Relaxed structures: AuSn

In AuSn, one Sn atom in 16 was replaced by Zr, Re or Ir. All runs used one cell of 32 atoms, in which the atoms and the lattice relaxed.

Zr substituting for Sn in AuSn (P63/mmc), 1 in 16, relaxed in r2SCAN:
{"group": "P-6m2", "cell": {"a": 8.698, "c": 11.21}, "sites": [["Au", "2h", "1/3", "2/3", 0.1267], ["Au", "2h", "1/3", "2/3", 0.3752], ["Au", "6n", 0.3281, 0.1641, 0.1241], ["Au", "6n", 0.3368, 0.1684, 0.3747], ["Sn", "1b", 0, 0, 0.5], ["Sn", "2i", "2/3", "1/3", 0.2492], ["Sn", "3j", 0.0017, 0.5008, 0], ["Sn", "3k", 0.5009, 0.0017, 0.5], ["Sn", "6n", 0.1647, 0.3294, 0.2464], ["Zr", "1a", 0, 0, 0]]}

Zr substituting for Sn in AuSn (P63/mmc), 1 in 16, relaxed in PBEsol:
{"group": "P-6m2", "cell": {"a": 8.66, "c": 11.09}, "sites": [["Au", "2h", "1/3", "2/3", 0.1264], ["Au", "2h", "1/3", "2/3", 0.375], ["Au", "6n", 0.3281, 0.164, 0.124], ["Au", "6n", 0.3367, 0.1684, 0.3746], ["Sn", "1b", 0, 0, 0.5], ["Sn", "2i", "2/3", "1/3", 0.2482], ["Sn", "3j", 0.0015, 0.5008, 0], ["Sn", "3k", 0.5007, 0.0014, 0.5], ["Sn", "6n", 0.165, 0.33, 0.2473], ["Zr", "1a", 0, 0, 0]]}

Zr substituting for Sn in AuSn (P63/mmc), 1 in 16, relaxed in r2SCAN+rVV10:
{"group": "P-6m2", "cell": {"a": 8.647, "c": 11.149}, "sites": [["Au", "2h", "1/3", "2/3", 0.1265], ["Au", "2h", "1/3", "2/3", 0.375], ["Au", "6n", 0.3293, 0.1646, 0.1242], ["Au", "6n", 0.3364, 0.1682, 0.3747], ["Sn", "1b", 0, 0, 0.5], ["Sn", "2i", "2/3", "1/3", 0.2494], ["Sn", "3j", 0.0015, 0.5008, 0], ["Sn", "3k", 0.5007, 0.0014, 0.5], ["Sn", "6n", 0.1647, 0.3294, 0.2463], ["Zr", "1a", 0, 0, 0]]}

Zr substituting for Sn in AuSn (P63/mmc), 1 in 16, relaxed in HISS:
{"group": "P-6m2", "cell": {"a": 8.67, "c": 11.138}, "sites": [["Au", "2h", "1/3", "2/3", 0.1266], ["Au", "2h", "1/3", "2/3", 0.3752], ["Au", "6n", 0.331, 0.1655, 0.1241], ["Au", "6n", 0.336, 0.168, 0.3747], ["Sn", "1b", 0, 0, 0.5], ["Sn", "2i", "2/3", "1/3", 0.25], ["Sn", "3j", 0.0021, 0.501, 0], ["Sn", "3k", 0.5011, 0.0022, 0.5], ["Sn", "6n", 0.1642, 0.3284, 0.245], ["Zr", "1a", 0, 0, 0]]}

Zr substituting for Sn in AuSn (P63/mmc), 1 in 16, relaxed in HSE06:
{"group": "P-6m2", "cell": {"a": 8.708, "c": 11.171}, "sites": [["Au", "2h", "1/3", "2/3", 0.1266], ["Au", "2h", "1/3", "2/3", 0.3752], ["Au", "6n", 0.3293, 0.1647, 0.124], ["Au", "6n", 0.3367, 0.1683, 0.3746], ["Sn", "1b", 0, 0, 0.5], ["Sn", "2i", "2/3", "1/3", 0.2487], ["Sn", "3j", 0.0019, 0.5009, 0], ["Sn", "3k", 0.5011, 0.0021, 0.5], ["Sn", "6n", 0.1644, 0.3288, 0.2457], ["Zr", "1a", 0, 0, 0]]}

Re substituting for Sn in AuSn (P63/mmc), 1 in 16, spin-polarized, relaxed in r2SCAN:
{"group": "P-6m2", "cell": {"a": 8.643, "c": 11.245}, "sites": [["Au", "2h", "1/3", "2/3", 0.1264], ["Au", "2h", "1/3", "2/3", 0.3754], ["Au", "6n", 0.321, 0.1605, 0.1235], ["Au", "6n", 0.3395, 0.1698, 0.3741], ["Re", "1a", 0, 0, 0], ["Sn", "1b", 0, 0, 0.5], ["Sn", "2i", "2/3", "1/3", 0.2396], ["Sn", "3j", 0.0007, 0.5003, 0], ["Sn", "3k", 0.5007, 0.0013, 0.5], ["Sn", "6n", 0.165, 0.3299, 0.2478]]}

Re substituting for Sn in AuSn (P63/mmc), 1 in 16, spin-polarized, relaxed in PBEsol:
{"group": "P-6m2", "cell": {"a": 8.59, "c": 11.138}, "sites": [["Au", "2h", "1/3", "2/3", 0.1267], ["Au", "2h", "1/3", "2/3", 0.3758], ["Au", "6n", 0.3156, 0.1578, 0.1229], ["Au", "6n", 0.3425, 0.1713, 0.3734], ["Re", "1a", 0, 0, 0], ["Sn", "1b", 0, 0, 0.5], ["Sn", "2i", "2/3", "1/3", 0.2329], ["Sn", "3j", 0.0006, 0.5003, 0], ["Sn", "3k", 0.501, 0.002, 0.5], ["Sn", "6n", 0.1652, 0.3304, 0.2492]]}

Re substituting for Sn in AuSn (P63/mmc), 1 in 16, spin-polarized, relaxed in r2SCAN+rVV10:
{"group": "P-6m2", "cell": {"a": 8.589, "c": 11.189}, "sites": [["Au", "2h", "1/3", "2/3", 0.1262], ["Au", "2h", "1/3", "2/3", 0.3753], ["Au", "6n", 0.3208, 0.1604, 0.1236], ["Au", "6n", 0.3397, 0.1699, 0.3742], ["Re", "1a", 0, 0, 0], ["Sn", "1b", 0, 0, 0.5], ["Sn", "2i", "2/3", "1/3", 0.2393], ["Sn", "3j", 0.0002, 0.5001, 0], ["Sn", "3k", 0.5006, 0.0011, 0.5], ["Sn", "6n", 0.165, 0.3299, 0.2481]]}

Re substituting for Sn in AuSn (P63/mmc), 1 in 16, spin-polarized, relaxed in HISS (doubtful):
{"group": "P-6m2", "cell": {"a": 8.65, "c": 11.146}, "sites": [["Au", "2h", "1/3", "2/3", 0.1253], ["Au", "2h", "1/3", "2/3", 0.3741], ["Au", "6n", 0.3331, 0.1665, 0.1246], ["Au", "6n", 0.3331, 0.1666, 0.3751], ["Re", "1a", 0, 0, 0], ["Sn", "1b", 0, 0, 0.5], ["Sn", "2i", "2/3", "1/3", 0.2525], ["Sn", "3j", 0.0005, 0.5003, 0], ["Sn", "3k", 0.0008, 0.5004, 0.5], ["Sn", "6n", 0.1651, 0.3302, 0.2462]]}

Re substituting for Sn in AuSn (P63/mmc), 1 in 16, spin-polarized, relaxed in HSE06 (doubtful):
{"group": "P-6m2", "cell": {"a": 8.675, "c": 11.186}, "sites": [["Au", "2h", "1/3", "2/3", 0.1257], ["Au", "2h", "1/3", "2/3", 0.3745], ["Au", "6n", 0.3285, 0.1643, 0.1241], ["Au", "6n", 0.3356, 0.1678, 0.3748], ["Re", "1a", 0, 0, 0], ["Sn", "1b", 0, 0, 0.5], ["Sn", "2i", "2/3", "1/3", 0.2479], ["Sn", "3j", 0.0005, 0.5002, 0], ["Sn", "3k", 0.0002, 0.5001, 0.5], ["Sn", "6n", 0.165, 0.3301, 0.2466]]}

Ir substituting for Sn in AuSn (P63/mmc), 1 in 16, relaxed in r2SCAN:
{"group": "P-6m2", "cell": {"a": 8.594, "c": 11.305}, "sites": [["Au", "2h", "1/3", "2/3", 0.1264], ["Au", "2h", "1/3", "2/3", 0.3752], ["Au", "6n", 0.3187, 0.1593, 0.1226], ["Au", "6n", 0.3402, 0.1701, 0.3736], ["Ir", "1a", 0, 0, 0], ["Sn", "1b", 0, 0, 0.5], ["Sn", "2i", "2/3", "1/3", 0.2348], ["Sn", "3j", 0.001, 0.5005, 0], ["Sn", "3k", 0.5006, 0.0012, 0.5], ["Sn", "6n", 0.1647, 0.3295, 0.248]]}

Ir substituting for Sn in AuSn (P63/mmc), 1 in 16, relaxed in PBEsol:
{"group": "P-6m2", "cell": {"a": 8.557, "c": 11.184}, "sites": [["Au", "2h", "1/3", "2/3", 0.1262], ["Au", "2h", "1/3", "2/3", 0.3752], ["Au", "6n", 0.318, 0.159, 0.1227], ["Au", "6n", 0.3409, 0.1705, 0.3736], ["Ir", "1a", 0, 0, 0], ["Sn", "1b", 0, 0, 0.5], ["Sn", "2i", "2/3", "1/3", 0.2342], ["Sn", "3j", 0.0004, 0.5002, 0], ["Sn", "3k", 0.5005, 0.0009, 0.5], ["Sn", "6n", 0.165, 0.3299, 0.2486]]}

Ir substituting for Sn in AuSn (P63/mmc), 1 in 16, relaxed in r2SCAN+rVV10:
{"group": "P-6m2", "cell": {"a": 8.545, "c": 11.24}, "sites": [["Au", "2h", "1/3", "2/3", 0.1262], ["Au", "2h", "1/3", "2/3", 0.375], ["Au", "6n", 0.3192, 0.1596, 0.1228], ["Au", "6n", 0.3403, 0.1702, 0.3737], ["Ir", "1a", 0, 0, 0], ["Sn", "1b", 0, 0, 0.5], ["Sn", "2i", "2/3", "1/3", 0.2353], ["Sn", "3j", 0.0005, 0.5003, 0], ["Sn", "3k", 0.5003, 0.0007, 0.5], ["Sn", "6n", 0.1648, 0.3295, 0.2482]]}

Ir substituting for Sn in AuSn (P63/mmc), 1 in 16, relaxed in HISS:
{"group": "P-6m2", "cell": {"a": 8.569, "c": 11.225}, "sites": [["Au", "2h", "1/3", "2/3", 0.1262], ["Au", "2h", "1/3", "2/3", 0.3748], ["Au", "6n", 0.3202, 0.1601, 0.123], ["Au", "6n", 0.3406, 0.1703, 0.3739], ["Ir", "1a", 0, 0, 0], ["Sn", "1b", 0, 0, 0.5], ["Sn", "2i", "2/3", "1/3", 0.2347], ["Sn", "3j", 0.0003, 0.5002, 0], ["Sn", "3k", 0.5003, 0.0005, 0.5], ["Sn", "6n", 0.1642, 0.3283, 0.2467]]}

Ir substituting for Sn in AuSn (P63/mmc), 1 in 16, relaxed in HSE06:
{"group": "P-6m2", "cell": {"a": 8.601, "c": 11.275}, "sites": [["Au", "2h", "1/3", "2/3", 0.1263], ["Au", "2h", "1/3", "2/3", 0.375], ["Au", "6n", 0.3187, 0.1593, 0.1228], ["Au", "6n", 0.3413, 0.1707, 0.3737], ["Ir", "1a", 0, 0, 0], ["Sn", "1b", 0, 0, 0.5], ["Sn", "2i", "2/3", "1/3", 0.2336], ["Sn", "3j", 0.0005, 0.5003, 0], ["Sn", "3k", 0.5004, 0.0007, 0.5], ["Sn", "6n", 0.1644, 0.3288, 0.2476]]}
